Relaxed structures: CdSn2As2

Shear strain was applied to CdSn2As2 between [11-20] and [1-100]. The strain is the decrease of the right angle between them, in hundredths of a radian. Indices refer to the conventional cell of the ordered crystal (R-3m). Only the atoms relaxed in the strained cells.

CdSn2As2 (R-3m), relaxed in optB86b-vdW (VASP):
{"group": "R-3m", "cell": {"a": 4.077, "c": 25.863}, "sites": [["As", "6c", 0, 0, 0.3994], ["Cd", "3a", 0, 0, 0], ["Sn", "6c", 0, 0, 0.2101]]}

CdSn2As2 (R-3m), relaxed in HSE06 (our DFT code):
{"group": "R-3m", "cell": {"a": 4.051, "c": 26.003}, "sites": [["As", "6c", 0, 0, 0.4007], ["Cd", "3a", 0, 0, 0], ["Sn", "6c", 0, 0, 0.2104]]}

CdSn2As2 (R-3m), +1.5% shear strain between [11-20] and [1-100], relaxed in r2SCAN (our DFT code):
{"group": "P-1", "cell": {"a": 4.036, "b": 4.063, "c": 8.938, "alpha": 76.98, "beta": 77.01, "gamma": 60.65}, "sites": [["As", "2i", 0.4, 0.3967, 0.8], ["Cd", "1a", 0, 0, 0], ["Sn", "2i", 0.2105, 0.2098, 0.3686]]}

CdSn2As2 (R-3m), +1.5% shear strain between [11-20] and [1-100], relaxed in PBEsol (our DFT code):
{"group": "P-1", "cell": {"a": 4.008, "b": 4.034, "c": 8.808, "alpha": 76.88, "beta": 76.91, "gamma": 60.65}, "sites": [["As", "2i", 0.3989, 0.3964, 0.8031], ["Cd", "1a", 0, 0, 0], ["Sn", "2i", 0.2099, 0.2092, 0.3702]]}

CdSn2As2 (R-3m), +1.5% shear strain between [11-20] and [1-100], relaxed in HSE06 (our DFT code):
{"group": "P-1", "cell": {"a": 4.024, "b": 4.051, "c": 8.974, "alpha": 77.07, "beta": 77.1, "gamma": 60.65}, "sites": [["As", "2i", 0.4005, 0.397, 0.798], ["Cd", "1a", 0, 0, 0], ["Sn", "2i", 0.2105, 0.2101, 0.3687]]}

CdSn2As2 (R-3m), +1.5% shear strain between [11-20] and [1-100], relaxed in LDA (CP2K):
{"group": "P-1", "cell": {"a": 3.971, "b": 3.998, "c": 8.757, "alpha": 76.92, "beta": 76.95, "gamma": 60.65}, "sites": [["As", "2i", 0.3995, 0.3973, 0.8014], ["Cd", "1a", 0, 0, 0], ["Sn", "2i", 0.2099, 0.2088, 0.3704]]}

CdSn2As2 (R-3m), +3% shear strain between [11-20] and [1-100], relaxed in r2SCAN (our DFT code):
{"group": "P-1", "cell": {"a": 4.01, "b": 4.063, "c": 8.934, "alpha": 77.09, "beta": 77.15, "gamma": 61.29}, "sites": [["As", "2i", 0.3999, 0.3937, 0.8], ["Cd", "1a", 0, 0, 0], ["Sn", "2i", 0.2103, 0.2091, 0.3685]]}

CdSn2As2 (R-3m), +3% shear strain between [11-20] and [1-100], relaxed in PBEsol (our DFT code):
{"group": "P-1", "cell": {"a": 3.982, "b": 4.035, "c": 8.804, "alpha": 76.99, "beta": 77.05, "gamma": 61.29}, "sites": [["As", "2i", 0.3988, 0.394, 0.803], ["Cd", "1a", 0, 0, 0], ["Sn", "2i", 0.2099, 0.2081, 0.3701]]}

CdSn2As2 (R-3m), +3% shear strain between [11-20] and [1-100], relaxed in HSE06 (our DFT code):
{"group": "P-1", "cell": {"a": 3.998, "b": 4.051, "c": 8.971, "alpha": 77.18, "beta": 77.24, "gamma": 61.29}, "sites": [["As", "2i", 0.4004, 0.3933, 0.7979], ["Cd", "1a", 0, 0, 0], ["Sn", "2i", 0.2105, 0.2098, 0.3686]]}

CdSn2As2 (R-3m), +3% shear strain between [11-20] and [1-100], relaxed in LDA (CP2K):
{"group": "P-1", "cell": {"a": 3.946, "b": 3.998, "c": 8.753, "alpha": 77.03, "beta": 77.09, "gamma": 61.29}, "sites": [["As", "2i", 0.3993, 0.3953, 0.8014], ["Cd", "1a", 0, 0, 0], ["Sn", "2i", 0.21, 0.2073, 0.3704]]}

CdSn2As2 (R-3m), +4.5% shear strain between [11-20] and [1-100], relaxed in r2SCAN (our DFT code):
{"group": "P-1", "cell": {"a": 3.984, "b": 4.064, "c": 8.931, "alpha": 77.2, "beta": 77.29, "gamma": 61.95}, "sites": [["As", "2i", 0.3998, 0.3911, 0.8], ["Cd", "1a", 0, 0, 0], ["Sn", "2i", 0.2101, 0.2086, 0.3685]]}

CdSn2As2 (R-3m), +4.5% shear strain between [11-20] and [1-100], relaxed in PBEsol (our DFT code):
{"group": "P-1", "cell": {"a": 3.956, "b": 4.035, "c": 8.801, "alpha": 77.1, "beta": 77.19, "gamma": 61.95}, "sites": [["As", "2i", 0.3989, 0.3918, 0.8029], ["Cd", "1a", 0, 0, 0], ["Sn", "2i", 0.2099, 0.207, 0.3701]]}

CdSn2As2 (R-3m), +4.5% shear strain between [11-20] and [1-100], relaxed in optB86b-vdW (VASP):
{"group": "P-1", "cell": {"a": 3.998, "b": 4.079, "c": 8.924, "alpha": 77.14, "beta": 77.23, "gamma": 61.95}, "sites": [["As", "2i", 0.3993, 0.3924, 0.8017], ["Cd", "1a", 0, 0, 0], ["Sn", "2i", 0.21, 0.207, 0.3698]]}

CdSn2As2 (R-3m), +4.5% shear strain between [11-20] and [1-100], relaxed in HSE06 (our DFT code):
{"group": "P-1", "cell": {"a": 3.972, "b": 4.052, "c": 8.967, "alpha": 77.29, "beta": 77.38, "gamma": 61.95}, "sites": [["As", "2i", 0.4003, 0.3904, 0.7978], ["Cd", "1a", 0, 0, 0], ["Sn", "2i", 0.2107, 0.2092, 0.3686]]}

CdSn2As2 (R-3m), +4.5% shear strain between [11-20] and [1-100], relaxed in LDA (CP2K):
{"group": "P-1", "cell": {"a": 3.92, "b": 3.998, "c": 8.749, "alpha": 77.14, "beta": 77.23, "gamma": 61.95}, "sites": [["As", "2i", 0.3994, 0.3935, 0.8013], ["Cd", "1a", 0, 0, 0], ["Sn", "2i", 0.21, 0.2057, 0.3703]]}
